Bi2TlAlO6 (P4/mmm)

This crystal was modelled from La2GaAlO6 (P4/mmm; itself made from LaAlO3 by substitution) by replacing Ga by Sc, then replacing La by Bi, then replacing Sc by Tl.

How was it computed?
VASP relaxed the cell in PBE, with PBE PAW potentials (O, Al, Tl_d, Bi_d), a 520 eV cutoff, Gaussian smearing of 0.1 eV. A copy was also relaxed with the machine-learned potential CHGNet 0.3.0.

Computing times, on virtual CPUs of a shared server
Method | k-points | One run
PBE (VASP) | 8×8×4 | 2.5 min on 1 CPU
LAK (VASP) | 8×8×4 | 3.8 min on 2 CPUs
HSE06 (VASP) | 4×4×2 | 5.4 min on 8 CPUs
CHGNet 0.3.0 | n/a | under 1 s on 1 CPU
One run is the wall time to compute the 10-atom cell from scratch, at fixed geometry with those k-points, plus any analysis of its bands, orbitals and charges, which differs between methods.

A machine-learned potential finds that this structure, once disturbed, distorts and gains at least 377 meV per atom.

What does the calculation predict?
Property | Method and value
Formation energy (eV/atom) | PBE gives −1.069
Volume per atom (Å³) | PBE gives 13.50, CHGNet 0.3.0 gives 13.47

It has no band gap in PBE, and the states at the Fermi level are mainly Bi p and O p.

What is known of its stability?
At 0 K, CHGNet 0.3.0 finds it unstable, with imaginary vibration at the zone centre (down to 307i cm⁻¹).

Where are the atoms?
The crystal is tetragonal (P4/mmm). Its primitive cell in fractional coordinates:
a, b, c = 4.057, 4.057, 8.204 Å; α, β, γ = 90°, 90°, 90°
O 0 0.5 0
O 0 0 0.2194
O 0.5 0 0
O 0 0.5 0.5
O 0 0 0.7806
O 0.5 0 0.5
Al 0 0 0
Tl 0 0 0.5
Bi 0.5 0.5 0.2217
Bi 0.5 0.5 0.7783